Computed properties of AgIn2Sn2 (I4/mmm)

AgIn2Sn2 was modelled from CuIn2Sn2 (Immm; itself made from In by substitution) by replacing Cu by Ag.

Method
PBEsol: plane-wave DFT (VASP), gave the structure
PET-OMAD-S: machine-learned potential, relaxed for itself

Computing times, on virtual CPUs of a shared server
Method | k-points | One run
PBEsol (VASP) | 11×11×11 | 2.6 min on 2 CPUs
PET-OMAD-S | n/a | under 1 s on 1 CPU
One run is the wall time to compute the 5-atom cell from scratch, at fixed geometry with those k-points, plus any analysis of its bands, orbitals and charges, which differs between methods.

The density of states is a broadened average over interpolated bands, and can be 20% or more from the value at the Fermi level itself.

Properties
Formation energy (eV/atom): PBEsol gives 0.000, PET-OMAD-S gives 0.003
Volume per atom (Å³): PBEsol gives 23.95, PET-OMAD-S gives 23.84
Bulk modulus (GPa): PET-OMAD-S gives 51
Density of states at E_F (states/eV per atom): PBEsol gives 0.41
Highest phonon at Γ (cm⁻¹): PET-OMAD-S gives 113

It has no band gap in PBEsol. Local-orbital optB88-vdW in the program SIESTA disagrees on the volume per atom, giving 26.40 Å³.

Stability
At 0 K, local-orbital optB88-vdW in the program SIESTA finds no imaginary vibration at the zone centre.

Structure
The crystal is tetragonal, I4/mmm (No. 139), with a = 3.243 Å, c = 22.778 Å. Its sites are Ag 2b (0, 0, 1/2); In 4e (0, 0, 0.3037); Sn 4e (0, 0, 0.0869).